Relaxed structures: Sn4GeSi3

One point defect at a time was put into Sn4GeSi3: Ge vacancy; Sn vacancy (next to 2 Si and 2 Sn). The perfect cell has 32 atoms. Its lattice was held, and the atoms relaxed.

Sn4GeSi3 (P1), relaxed in r2SCAN:
32
Lattice="-7.0767 -6.3909 -0.008 -5.7982 2.1303 -7.3049 1.2785 -8.5212 -7.297" pbc="T T T"
Sn -6.55 -8.521 -13.835
Sn -5.691 -6.391 -12.332
Si -10.215 -8.521 -11.977
Si -3.138 -6.391 -11.969
Sn -9.742 -10.652 -10.487
Sn -2.666 -8.521 -10.479
Sn -9.742 -6.391 -10.487
Sn -6.975 -10.652 -9.892
Sn -6.975 -6.391 -9.892
Si -6.301 -12.782 -8.599
Si -6.301 -8.522 -8.599
Si -6.301 -4.261 -8.599
Si -3.989 -8.521 -8.131
Si -11.066 -6.391 -8.139
Si -3.989 -4.26 -8.131
Ge -3.382 -10.651 -6.914
Ge -3.382 -6.391 -6.914
Ge -10.459 -4.26 -6.922
Ge -3.382 -2.13 -6.914
Sn -7.828 -8.521 -6.538
Sn -0.752 -6.391 -6.53
Sn -7.828 -4.26 -6.538
Sn -6.969 -10.651 -5.035
Sn -6.969 -6.391 -5.035
Sn -6.969 -2.13 -5.035
Si -4.416 -6.391 -4.672
Si -4.416 -2.13 -4.672
Sn -3.944 -4.261 -3.182
Sn -8.254 -6.391 -2.595
Sn -1.177 -4.261 -2.587
Si -0.503 -2.131 -1.294
Si -5.267 -4.26 -0.834

Sn4GeSi3 (P1), relaxed in PBEsol:
32
Lattice="-7.0536 -6.3662 -0.0081 -5.7795 2.1221 -7.2835 1.2741 -8.4883 -7.2753" pbc="T T T"
Sn -6.535 -8.489 -13.8
Sn -5.668 -6.366 -12.295
Si -10.175 -8.488 -11.94
Si -3.122 -6.366 -11.932
Sn -9.716 -10.61 -10.451
Sn -9.716 -6.366 -10.451
Sn -2.662 -8.488 -10.443
Sn -6.956 -10.611 -9.863
Sn -6.956 -6.367 -9.863
Si -6.278 -12.733 -8.573
Si -6.278 -8.488 -8.573
Si -6.278 -4.244 -8.573
Si -3.971 -8.488 -8.104
Si -11.025 -6.366 -8.112
Si -3.971 -4.244 -8.104
Ge -3.377 -10.61 -6.898
Ge -3.377 -6.366 -6.898
Ge -10.431 -4.244 -6.906
Ge -3.377 -2.122 -6.898
Sn -7.809 -8.489 -6.524
Sn -0.755 -6.366 -6.516
Sn -7.809 -4.244 -6.524
Sn -6.942 -10.61 -5.02
Sn -6.942 -6.366 -5.02
Sn -6.942 -2.122 -5.02
Si -4.396 -6.366 -4.657
Si -4.396 -2.122 -4.657
Sn -3.936 -4.244 -3.168
Sn -8.23 -6.367 -2.588
Sn -1.176 -4.245 -2.58
Si -0.498 -2.122 -1.29
Si -5.245 -4.244 -0.829

A neutral Ge vacancy in Sn4GeSi3 (P1), 32-atom cell, relaxed in r2SCAN:
31
Lattice="-7.0767 -6.3909 -0.008 -5.7982 2.1303 -7.3049 1.2785 -8.5212 -7.297" pbc="T T T"
Sn -6.444 -8.659 -13.84
Sn -5.608 -6.466 -12.27
Si -10.137 -8.539 -11.957
Si -3.063 -6.426 -11.826
Sn -9.76 -6.347 -10.54
Sn -9.654 -10.656 -10.428
Sn -2.558 -8.561 -10.412
Sn -6.863 -10.684 -9.862
Sn -6.95 -6.363 -9.823
Sn -6.903 -2.289 -9.701
Si -6.178 -12.852 -8.606
Si -6.228 -8.524 -8.55
Si -6.221 -4.407 -8.26
Si -10.994 -6.52 -8.164
Si -3.896 -8.526 -8.084
Si -3.867 -4.32 -8.081
Ge -3.304 -10.662 -6.894
Ge -3.289 -6.414 -6.854
Ge -3.273 -2.184 -6.893
Sn -10.063 -4.373 -6.806
Sn -0.638 -6.41 -6.503
Sn -7.714 -8.274 -6.406
Sn -7.112 -5.399 -5.729
Sn -6.887 -2.465 -5.083
Sn -6.918 -10.593 -4.932
Si -4.579 -6.303 -4.737
Si -4.328 -2.145 -4.657
Sn -3.844 -4.281 -3.187
Sn -8.055 -6.371 -2.849
Si -0.423 -2.123 -1.37
Si -5.125 -4.241 -0.83

A neutral Ge vacancy in Sn4GeSi3 (P1), 32-atom cell, relaxed in PBEsol:
31
Lattice="-7.0536 -6.3662 -0.0081 -5.7795 2.1221 -7.2835 1.2741 -8.4883 -7.2753" pbc="T T T"
Sn -6.427 -8.603 -13.808
Sn -5.578 -6.431 -12.22
Si -10.093 -8.512 -11.917
Si -3.028 -6.399 -11.806
Sn -9.73 -6.326 -10.502
Sn -9.622 -10.62 -10.386
Sn -2.55 -8.53 -10.383
Sn -6.828 -10.642 -9.858
Sn -6.93 -6.315 -9.776
Sn -6.889 -2.276 -9.662
Si -6.153 -12.81 -8.596
Si -6.215 -8.491 -8.527
Si -6.233 -4.366 -8.185
Si -3.887 -8.485 -8.063
Si -10.941 -6.486 -8.127
Si -3.871 -4.299 -8.052
Ge -3.3 -10.615 -6.882
Ge -3.259 -2.179 -6.869
Ge -3.296 -6.387 -6.826
Sn -9.976 -4.337 -6.796
Sn -0.644 -6.387 -6.501
Sn -7.682 -8.259 -6.373
Sn -7.09 -5.415 -5.689
Sn -6.887 -2.477 -5.129
Sn -6.888 -10.571 -4.906
Si -4.587 -6.295 -4.711
Si -4.334 -2.133 -4.651
Sn -3.845 -4.263 -3.187
Sn -8.016 -6.358 -2.865
Si -0.409 -2.105 -1.366
Si -5.102 -4.224 -0.83

A neutral Sn vacancy (next to 2 Si and 2 Sn) in Sn4GeSi3 (P1), 32-atom cell, relaxed in r2SCAN:
31
Lattice="-7.0767 -6.3909 -0.008 -5.7982 2.1303 -7.3049 1.2785 -8.5212 -7.297" pbc="T T T"
Sn -6.544 -8.437 -13.934
Sn -5.682 -6.163 -12.442
Si -10.528 -8.528 -11.969
Si -3.116 -6.358 -12.025
Sn -2.641 -8.526 -10.552
Sn -9.747 -6.429 -10.566
Sn -9.729 -10.609 -10.546
Sn -6.913 -10.632 -10.006
Sn -6.96 -6.438 -9.947
Si -6.264 -4.219 -8.792
Si -6.241 -12.726 -8.629
Si -6.262 -8.559 -8.596
Si -3.932 -8.53 -8.176
Si -11.02 -6.385 -8.195
Si -3.98 -4.293 -8.197
Ge -3.293 -6.374 -6.963
Ge -10.427 -4.253 -6.984
Ge -3.304 -2.173 -6.99
Ge -3.453 -10.645 -6.88
Sn -7.771 -4.338 -6.677
Sn -7.743 -9.082 -6.461
Sn -0.644 -5.823 -6.466
Sn -6.916 -2.13 -5.165
Sn -6.952 -6.609 -5.145
Si -4.359 -2.144 -4.762
Si -4.384 -6.41 -4.748
Sn -3.789 -4.268 -3.293
Sn -0.837 -4.255 -3.068
Sn -8.211 -6.362 -2.635
Si -0.46 -2.192 -1.442
Si -5.182 -4.23 -0.912

A neutral Sn vacancy (next to 2 Si and 2 Sn) in Sn4GeSi3 (P1), 32-atom cell, relaxed in PBEsol:
31
Lattice="-7.0536 -6.3662 -0.0081 -5.7795 2.1221 -7.2835 1.2741 -8.4883 -7.2753" pbc="T T T"
Sn -6.538 -8.424 -13.921
Sn -5.656 -6.182 -12.406
Si -10.626 -8.498 -11.995
Si -3.093 -6.333 -11.984
Sn -9.747 -6.434 -10.561
Sn -9.724 -10.535 -10.535
Sn -2.628 -8.497 -10.518
Sn -6.912 -10.577 -9.952
Sn -6.958 -6.423 -9.915
Si -6.239 -4.189 -8.795
Si -6.232 -12.671 -8.572
Si -6.239 -8.515 -8.534
Si -10.98 -6.371 -8.178
Si -3.955 -4.276 -8.173
Si -3.903 -8.492 -8.148
Ge -10.407 -4.235 -6.976
Ge -3.27 -2.166 -6.97
Ge -3.459 -10.604 -6.857
Ge -3.249 -6.346 -6.937
Sn -7.751 -4.3 -6.685
Sn -7.682 -9.051 -6.369
Sn -0.597 -5.78 -6.361
Sn -6.919 -6.539 -5.125
Sn -6.888 -2.121 -5.131
Si -4.354 -6.381 -4.733
Si -4.33 -2.143 -4.747
Sn -3.766 -4.255 -3.268
Sn -0.812 -4.248 -3.153
Sn -8.178 -6.338 -2.606
Si -0.457 -2.22 -1.463
Si -5.166 -4.206 -0.916
